Relaxed structures: NaOH

The amount of F in strained NaOH was varied, by putting it in place of one O atom in cells of 24 and 12 atoms. In each cell the atoms and the lattice normal to the strained plane relaxed.

NaOH (P21/m), under +0.75% of biaxial strain in the (010) plane, relaxed in PBEsol (VASP):
{"group": "P2_1/m", "cell": {"a": 3.432, "b": 3.362, "c": 5.697, "beta": 106.95}, "sites": [["H", "2e", 0.0362, 0.75, 0.5787], ["Na", "2e", 0.3369, 0.75, 0.1809], ["O", "2e", 0.1358, 0.75, 0.7579]]}

F substituting for O in NaOH (P21/m), under +0.75% of biaxial strain in the (010) plane, 12.5% F, spin-polarized, relaxed in PBEsol (VASP):
24
Lattice="-4.6961 -3.2835 -3.3622 4.6961 3.2835 -3.3622 6.6985 -3.2822 0" pbc="T T T"
Na 4.99 -1.13 -5.918
O 1.511 -0.514 -5.907
Na -0.674 -1.118 -5.827
H 2.274 -0.054 -5.496
H -1.426 -3.163 -4.203
H 4.204 -3.174 -4.203
O -0.495 -2.859 -4.203
O 5.115 -2.82 -4.203
Na 1.715 -2.227 -4.203
Na 7.297 -2.164 -4.203
F 4.488 0.435 -4.203
H 3.01 0.81 -4.203
H 2.274 -0.054 -2.91
Na -0.674 -1.118 -2.578
O 2.52 -3.784 -2.536
H 3.45 -3.483 -2.526
Na 4.99 -1.13 -2.487
O 1.511 -0.514 -2.498
O 7.216 -0.5 -2.507
H 8.146 -0.199 -2.517
H 4.351 -3.36 -0.841
O 5.208 -2.89 -0.841
Na 7.443 -2.25 -0.841
Na 1.936 -2.126 -0.841

F substituting for O in NaOH (P21/m), under +0.75% of biaxial strain in the (010) plane, 25% F, spin-polarized, relaxed in PBEsol (VASP):
12
Lattice="-1.0012 3.2828 3.3605 -1.0012 3.2828 -3.3605 -4.6961 -3.2835 0" pbc="T T T"
Na -1.683 2.137 -2.511
F -1.213 0.37 -0.84
H -2.726 0.741 -0.84
Na -5.039 1.074 -0.84
H -3.398 3.266 -0.84
O -2.525 3.711 -0.84
H -3.399 -0.107 0.508
Na -1.683 2.137 0.831
O -5.183 2.707 0.812
O -4.182 -0.576 0.868
H -4.401 3.176 1.172
Na -4.759 1.057 2.52
